Relaxed structures: MgS

Films of MgS with (10-10) faces were cut to different thicknesses. Each has the bulk's composition, and bare surfaces. The in-plane lattice was held at the bulk's, and all atoms relaxed.

The (10-10) surface of MgS (P63mc), 3.4 Å film, relaxed in LDA (VASP):
8
Lattice="3.9727 0 0 0 12.8475 0 0 0 15.2934" pbc="T T F"
S 0 11.911 6.108
Mg 1.986 0.148 6.719
Mg 0 9.768 7.039
S 1.986 8.686 7.584
S 1.986 2.262 7.71
Mg 0 3.344 8.254
Mg 1.986 6.572 8.574
S 0 5.487 9.186

The (10-10) surface of MgS (P63mc), 6.9 Å film, relaxed in LDA (VASP):
16
Lattice="3.9727 0 0 0 12.8475 0 0 0 18.7335" pbc="T T F"
S 0 11.987 6.029
Mg 0 9.873 6.967
Mg 1.986 12.762 7.054
S 1.986 8.721 7.555
S 1.986 2.134 7.999
Mg 0 3.211 8.769
Mg 1.986 6.822 8.997
S 0 5.516 9.23
S 1.986 11.939 9.503
Mg 0 0.398 9.737
Mg 1.986 9.635 9.965
S 0 8.558 10.735
S 0 2.297 11.179
Mg 0 6.338 11.68
Mg 1.986 3.449 11.766
S 1.986 5.564 12.705

The (10-10) surface of MgS (P63mc), 10.3 Å film, relaxed in LDA (VASP):
24
Lattice="3.9727 0 0 0 12.8475 0 0 0 22.1736" pbc="T T F"
S 0 12.124 6.249
Mg 0 10.028 7.145
Mg 1.986 0.187 7.245
S 1.986 2.56 7.548
S 1.986 8.738 7.683
Mg 1.986 6.42 8.242
Mg 0 3.03 8.703
S 0 5.502 9.073
S 1.986 11.945 9.638
Mg 1.986 9.568 10.057
Mg 0 12.723 10.768
S 0 2.29 11.071
S 0 8.714 11.103
Mg 0 6.299 11.405
Mg 1.986 3.144 12.116
S 1.986 5.521 12.536
S 0 11.926 13.1
Mg 0 9.454 13.47
Mg 1.986 12.844 13.932
S 1.986 2.314 14.491
S 1.986 8.984 14.625
Mg 1.986 6.61 14.929
Mg 0 3.604 15.029
S 0 5.7 15.925
